Crystal record: Ba2Mn5Ge3O18 (P-6)

The starting structure is that of Ba2Ge5Si3O18 (P-6), with Ge replaced by Mn, and Si replaced by Ge.

VASP relaxed the atoms and the lattice in PBE+U, with PBE PAW potentials (O, Mn_pv, Ge_d, Ba_sv_GW), a 520 eV cutoff, Gaussian smearing of 0.05 eV, U = 3.9 eV on Mn d and 4×4×2 k-points along the computed cell's own vectors. r2SCAN was run once at that geometry, with no U, from the same starting spins. The spins are collinear and spin–orbit coupling is left out, so no moment has an orbital part. An atom's moment is the part within a sphere round it, so the atoms' moments needn't add up to the cell's. In a test, such moments on V to Ni lay typically 0.2 to 0.4 μB from measured ordered moments. In a test, a search of spin orders like the one below ended with antiparallel spins for three in four known antiferromagnets, and with parallel ones for seven in eight ferromagnets.

Computing times, on virtual CPUs of a shared Intel Xeon server
Method | k-points | Work | Runs | Total CPU time
PBE+U (VASP) | 4×4×2 | 1 cell of 28 atoms, relaxed | 7 | 4.1 h
r2SCAN (VASP) | 4×4×2 | 1 cell of 28 atoms, fixed geometry | 1 | 63 min
A total includes any relaxation, mostly from another method's geometry, and further runs for band edges, spin states, other properties or references, whose cells and meshes can differ.

A machine-learned potential finds that the relaxed structure, once disturbed, distorts and gains about 43 meV per atom or more. The PBE+U formation energy is against the pure elements, each relaxed by the same method but with no U on Mn. It includes the fitted corrections of Wang et al. (2021) that the Materials Project uses: −0.687 eV for each O and −1.668 eV for each Mn. In a test on known compounds, such values lay typically 0.05 eV per atom from measured enthalpies, and over 0.18 in one case of ten. It doesn't show whether the crystal is stable against other compounds.

The crystal is hexagonal, P-6 (No. 174), with a = 6.893 Å, c = 10.179 Å. These and the sites are of the conventional cell, and the computed one has 28 atoms.

Element | Site | Position | Spin moment in PBE+U (μB) | Spin moment in r2SCAN (μB)
O | 6l | 0.2476, 0.2236, 0.1442 | −0.03 | 0.01
O | 6l | 0.2347, 0.0077, 0.3516 | −0.16 | −0.08
O | 3j | 0.0561, 0.4658, 0 | 0.00 | 0.00
O | 3k | 0.0406, 0.5794, 1/2 | −0.05 | 0.04
Mn | 2g | 0, 0, 0.2449 | 3.25 | 3.04
Mn | 3k | 0.1292, 0.3463, 1/2 | 3.13 | 2.87
Ge | 3j | 0.2481, 0.3643, 0 | 0.01 | 0.01
Ba | 2i | 2/3, 1/3, 0.2621 | 0.00 | 0.00

Property | Method and value
Net spin moment of the 28-atom cell | PBE+U gives 15.00 μB, r2SCAN gives 14.99 μB
Formation energy | PBE+U gives −2.064 eV/atom
Volume | PBE+U gives 14.96 Å³ per atom

In PBE+U the state given has parallel spins, and a gap at the computed k-points. Its spins started with sizes of 5 μB on Mn. The crystal was first relaxed from a start with parallel spins, and two other patterns of signs were then tried at that geometry. The first state is the one given. The nearest other had antiparallel spins that don't cancel, with a net moment of 3.00 μB for this cell, and lay 80 meV per atom of Mn above it. An order that wasn't tried may lie lower. The relaxation kept the symmetry of the atoms and their starting spins. Any distortions of under 0.02 Å were then averaged out.